Computed properties of SnGeSb8Te14 (P2/m)

The starting structure is that of GeBi4Te7 (P-3m1), with half of the Ge replaced by Sn and Bi replaced by Sb in one ordered arrangement.

VASP relaxed the cell in rev-vdW-DF2, with PBE PAW potentials (Ge_d, Sn_d, Sb, Te), a 500 eV cutoff, Gaussian smearing of 0.02 eV. That geometry also served for the hybrid HSE06 (VASP).

Computing times, on virtual CPUs of a shared server
Method | k-points | One run
rev-vdW-DF2 (VASP) | 3×5×1 | 10 min on 8 CPUs
r2SCAN+rVV10 (VASP) | 3×5×1 | 25 min on 4 CPUs
HSE06 (VASP) | 2×3×1 | 13 min on 8 CPUs
One run is the wall time to compute the 24-atom cell from scratch, at fixed geometry with those k-points, plus any analysis of its bands, orbitals and charges, which differs between methods.

The HSE06 k-mesh misses a band edge, which was reached by a step of 0.51 eV along the rev-vdW-DF2 bands. Spin-orbit coupling is left out of the properties listed below, though the crystal holds Te.

Property | Method and value
Band gap (eV) | rev-vdW-DF2 gives 0.03, HSE06 gives 0.21
Formation energy (eV/atom) | rev-vdW-DF2 gives −0.146
Volume per atom (Å³) | rev-vdW-DF2 gives 32.00

The rev-vdW-DF2 gap is so narrow that the bands may be crossed or inverted.

Monoclinic, P2/m (No. 10), with a = 7.517 Å, b = 4.327 Å, c = 23.617 Å, β = 90.4°
Ge 1a (0, 0, 0)
Sn 1e (1/2, 1/2, 0)
Sb 2n (0.167, 1/2, 0.1609), 2m (0.334, 0, 0.5833), 2n (0.166, 1/2, 0.4165), 2m (0.670, 0, 0.1595)
Te 2m (0.324, 0, 0.0769), 1c (0, 0, 1/2), 2m (0.000, 0, 0.7669), 2n (0.844, 1/2, 0.0745), 2n (0.169, 1/2, 0.6561), 2m (0.332, 0, 0.3437), 1h (1/2, 1/2, 1/2), 2n (0.505, 1/2, 0.2318)

Sn has 6 Te at 3.12 Å; Ge has 6 Te at 3.03 Å; Sb has 6 Te at 3.02 to 3.24 Å.